Relaxed structures: YIrSi3

Films of YIrSi3 with (100) faces were cut to different thicknesses. Each has the bulk's composition, and bare surfaces. The in-plane lattice was held at the bulk's, and all atoms relaxed.

The (100) surface of YIrSi3 (I4mm), 4.2 Å film, relaxed in r2SCAN:
10
Lattice="9.7811 0 0 0 4.1738 0 0 0 15.0767" pbc="T T F"
Si 2.341 0 6.423
Si 7.14 0 6.374
Si 0.891 2.087 6.49
Ir 8.257 2.087 6.512
Y 4.822 2.087 6.763
Y 9.713 0 8.314
Ir 3.367 0 8.565
Si 5.782 0 8.587
Si 2.25 2.087 8.703
Si 7.232 2.087 8.653

The (100) surface of YIrSi3 (I4mm), 4.2 Å film, relaxed in PBEsol:
10
Lattice="9.7441 0 0 0 4.1536 0 0 0 15.0767" pbc="T T F"
Si 2.35 0 6.428
Si 7.097 0 6.388
Si 0.893 2.077 6.476
Ir 8.227 2.077 6.502
Y 4.796 2.077 6.795
Y 9.668 0 8.282
Ir 3.355 0 8.575
Si 5.765 0 8.601
Si 7.222 2.077 8.649
Si 2.225 2.077 8.689

The (100) surface of YIrSi3 (I4mm), 6.2 Å film, relaxed in r2SCAN:
15
Lattice="9.7811 0 0 0 4.1738 0 0 0 17.1533" pbc="T T F"
Si 2.303 0 6.395
Si 0.849 2.087 6.45
Si 7.209 0 6.461
Ir 8.26 2.087 6.568
Y 4.865 2.087 6.704
Y 0.011 0 8.577
Ir 3.351 0 8.577
Si 5.708 0 8.577
Si 2.236 2.087 8.577
Si 7.187 2.087 8.577
Y 4.865 2.087 10.45
Ir 8.26 2.087 10.585
Si 7.209 0 10.693
Si 0.849 2.087 10.704
Si 2.303 0 10.758

The (100) surface of YIrSi3 (I4mm), 6.2 Å film, relaxed in PBEsol:
15
Lattice="9.7441 0 0 0 4.1536 0 0 0 17.1533" pbc="T T F"
Si 2.303 0 6.402
Si 7.174 0 6.466
Si 0.848 2.077 6.453
Ir 8.233 2.077 6.566
Y 4.84 2.077 6.728
Y 0.011 0 8.577
Ir 3.34 0 8.577
Si 5.69 0 8.577
Si 2.221 2.077 8.577
Si 7.16 2.077 8.577
Y 4.84 2.077 10.426
Ir 8.233 2.077 10.587
Si 7.174 0 10.688
Si 0.848 2.077 10.701
Si 2.303 0 10.752

The (100) surface of YIrSi3 (I4mm), 8.3 Å film, relaxed in r2SCAN:
20
Lattice="9.7811 0 0 0 4.1738 0 0 0 19.23" pbc="T T F"
Si 2.244 0 6.402
Si 7.189 0 6.413
Si 0.831 2.087 6.415
Ir 8.258 2.087 6.567
Y 4.93 2.087 6.754
Si 2.26 2.087 8.507
Ir 3.371 0 8.559
Si 5.717 0 8.626
Y 9.776 0 8.553
Si 7.219 2.087 8.593
Si 2.328 0 10.637
Si 0.826 2.087 10.604
Si 7.151 0 10.723
Y 4.885 2.087 10.677
Ir 8.262 2.087 10.671
Y 0.04 0 12.476
Ir 3.367 0 12.663
Si 5.721 0 12.815
Si 2.298 2.087 12.817
Si 7.135 2.087 12.828

The (100) surface of YIrSi3 (I4mm), 8.3 Å film, relaxed in PBEsol:
20
Lattice="9.7441 0 0 0 4.1536 0 0 0 19.23" pbc="T T F"
Si 2.246 0 6.411
Si 7.149 0 6.425
Si 0.826 2.077 6.42
Ir 8.228 2.077 6.566
Y 4.905 2.077 6.781
Si 2.248 2.077 8.506
Ir 3.363 0 8.561
Si 5.703 0 8.633
Y 9.738 0 8.562
Si 7.194 2.077 8.595
Si 2.322 0 10.635
Si 0.83 2.077 10.597
Si 7.12 0 10.724
Y 4.866 2.077 10.668
Ir 8.235 2.077 10.669
Y 0.033 0 12.449
Ir 3.355 0 12.664
Si 5.698 0 12.81
Si 2.277 2.077 12.805
Si 7.118 2.077 12.819
